Relaxed structures: CoPtNiAl

In CoPtNiAl, one Al atom in 9 was replaced by Fe or Sn. All runs used one cell of 36 atoms, in which the atoms and the lattice relaxed.

CoPtNiAl (Cm), spin-polarized, relaxed in r2SCAN:
{"group": "Cm", "cell": {"a": 4.693, "b": 2.71, "c": 8.243, "beta": 100.95}, "sites": [["Al", "2a", 0.2538, 0, 0.7614], ["Co", "2a", 0.0009, 0, 0.0026], ["Ni", "2a", 0.2442, 0.5, 0.2328], ["Pt", "2a", 0.0011, 0.5, 0.5031]]}

CoPtNiAl (Cm), spin-polarized, relaxed in PBEsol:
{"group": "Cm", "cell": {"a": 4.667, "b": 2.695, "c": 8.155, "beta": 101.03}, "sites": [["Al", "2a", 0.2547, 0, 0.7639], ["Co", "2a", 0.0003, 0, 0.001], ["Ni", "2a", 0.2441, 0.5, 0.2323], ["Pt", "2a", 0.001, 0.5, 0.5028]]}

Fe substituting for Al in CoPtNiAl (Cm), 1 in 9, spin-polarized, relaxed in r2SCAN:
36
Lattice="8.111 -0.0019 0.0045 4.0572 -7.0272 0 -1.3562 -0.783 -8.0983" pbc="T T T"
Co 4.038 -5.453 -8.092
Co 6.775 -5.458 -8.092
Co 9.457 -5.491 -8.079
Co 2.718 -3.116 -8.085
Co 5.4 -3.127 -8.065
Co 8.088 -3.119 -8.079
Co 1.354 -0.804 -8.092
Co 4.049 -0.787 -8.065
Co 6.754 -0.786 -8.063
Ni 4.074 -7.018 -6.218
Ni 6.742 -7.013 -6.214
Ni 9.461 -7.013 -6.203
Ni 2.701 -4.683 -6.214
Ni 5.412 -4.709 -6.214
Ni 8.105 -4.69 -6.212
Ni 4.033 -2.356 -6.201
Ni 6.771 -2.355 -6.203
Ni 1.352 -2.347 -6.214
Pt 8.113 -6.25 -4.016
Pt 10.815 -6.262 -4.035
Pt 5.404 -6.249 -4.014
Pt 4.053 -3.906 -4.019
Pt 6.758 -3.903 -4.016
Pt 9.463 -3.906 -4.015
Pt 2.701 -1.564 -4.019
Pt 5.416 -1.558 -4.042
Pt 8.099 -1.557 -4.035
Al 4.04 -5.484 -1.946
Al 6.758 -5.468 -1.925
Al 9.479 -5.488 -1.947
Al 2.704 -3.124 -1.922
Al 5.413 -3.102 -1.949
Al 8.101 -3.102 -1.947
Al 1.328 -0.786 -1.946
Al 4.077 -0.789 -1.949
Fe 6.758 -0.783 -1.77

Fe substituting for Al in CoPtNiAl (Cm), 1 in 9, spin-polarized, relaxed in PBEsol:
36
Lattice="8.0508 0.0011 -0.0002 4.0244 -6.9705 0 -1.3417 -0.7747 -8.0311" pbc="T T T"
Co 1.34 -5.412 -8.028
Co 0.007 -3.104 -8.028
Co 2.677 -3.101 -8.025
Co 5.362 -3.102 -8.013
Co 4.019 -0.776 -8.013
Co 6.704 -0.776 -8.019
Ni 4.04 -6.961 -6.17
Ni 6.694 -6.959 -6.159
Ni 9.385 -6.958 -6.167
Ni 2.684 -4.653 -6.165
Ni 5.369 -4.664 -6.159
Ni 8.047 -4.648 -6.165
Ni 1.337 -2.32 -6.165
Ni 4.021 -2.326 -6.158
Ni 6.716 -2.334 -6.167
Pt 5.364 -6.197 -3.977
Pt 8.053 -6.197 -3.99
Pt 10.734 -6.205 -4.018
Pt 4.025 -3.872 -3.986
Pt 6.709 -3.869 -3.99
Pt 9.393 -3.871 -3.984
Pt 2.684 -1.549 -3.986
Pt 5.377 -1.543 -4.02
Pt 8.042 -1.542 -4.018
Al 4.001 -5.451 -1.908
Al 9.417 -5.453 -1.909
Al 6.71 -5.42 -1.895
Al 2.685 -3.097 -1.893
Al 5.382 -3.06 -1.911
Al 8.035 -3.059 -1.909
Al 1.304 -0.78 -1.908
Al 4.065 -0.78 -1.911
Fe 6.71 -0.773 -1.78
Co 5.359 -4.636 -0.003
Co 8.061 -4.64 -0.003
Co 2.689 -0.012 -0.003

Sn substituting for Al in CoPtNiAl (Cm), 1 in 9, spin-polarized, relaxed in r2SCAN:
36
Lattice="8.1995 -0.0003 -0.0019 4.1 -7.1015 0 -1.3647 -0.7879 -8.0949" pbc="T T T"
Co 4.085 -5.496 -8.055
Co 6.862 -5.507 -8.062
Co 1.383 -0.816 -8.055
Co 2.934 -7.775 -8.009
Co 7.991 -7.779 -8.035
Co 5.459 -3.394 -8.035
Ni 9.54 -7.082 -6.252
Ni 4.104 -2.365 -6.257
Ni 6.837 -2.4 -6.252
Ni 4.194 -7.047 -6.166
Ni 6.785 -7.048 -6.157
Ni 5.488 -4.803 -6.157
Ni 2.699 -4.729 -6.217
Ni 8.22 -4.723 -6.207
Ni 1.354 -2.4 -6.217
Pt 2.733 -6.304 -4.067
Pt 0.007 -1.583 -4.067
Pt 5.459 -1.582 -4.098
Pt 5.468 -6.311 -3.959
Pt 8.205 -6.313 -4.01
Pt 4.101 -3.944 -4.049
Pt 6.835 -3.941 -4.01
Pt 9.566 -3.946 -4.046
Pt 2.735 -1.578 -4.049
Al 9.553 -5.484 -1.964
Al 2.734 -3.156 -1.971
Al 5.438 -3.184 -1.973
Al 8.227 -3.188 -1.964
Al 4.061 -0.8 -1.973
Al 4.109 -5.479 -1.943
Al 6.838 -5.521 -1.889
Al 1.41 -0.804 -1.943
Sn 6.836 -0.788 -1.766
Co 2.721 -4.704 -0.001
Co 1.387 -2.393 -0.001
Co 4.075 -2.382 -0.003

Sn substituting for Al in CoPtNiAl (Cm), 1 in 9, spin-polarized, relaxed in PBEsol:
36
Lattice="8.1544 -0.0008 0.0013 4.0779 -7.0631 0 -1.3602 -0.7853 -8.0063" pbc="T T T"
Co 7.943 -7.734 -7.964
Co 4.074 -5.482 -7.976
Co 6.804 -5.489 -7.98
Co 5.43 -3.381 -7.964
Co 1.367 -0.794 -7.976
Co 2.92 -7.732 -7.945
Ni 9.49 -7.068 -6.187
Ni 2.697 -4.708 -6.157
Ni 1.35 -2.373 -6.157
Ni 6.78 -2.373 -6.187
Ni 4.096 -2.344 -6.187
Ni 4.162 -7.015 -6.099
Ni 6.743 -7.019 -6.092
Ni 5.448 -4.777 -6.092
Ni 8.164 -4.704 -6.146
Pt 2.716 -6.273 -4.025
Pt 8.157 -6.28 -3.977
Pt 4.076 -3.923 -4.003
Pt 6.796 -3.922 -3.977
Pt 9.513 -3.925 -4
Pt 0.004 -1.575 -4.025
Pt 2.718 -1.572 -4.003
Pt 5.429 -1.574 -4.047
Pt 5.437 -6.279 -3.914
Al 4.087 -5.453 -1.9
Al 6.801 -5.491 -1.862
Al 9.498 -5.458 -1.92
Al 5.412 -3.168 -1.928
Al 8.178 -3.172 -1.92
Al 2.718 -3.139 -1.922
Al 1.399 -0.797 -1.9
Al 4.041 -0.792 -1.928
Sn 6.796 -0.785 -1.713
Co 2.707 -4.692 -0.007
Co 1.368 -2.373 -0.007
Co 4.071 -2.359 -0.009
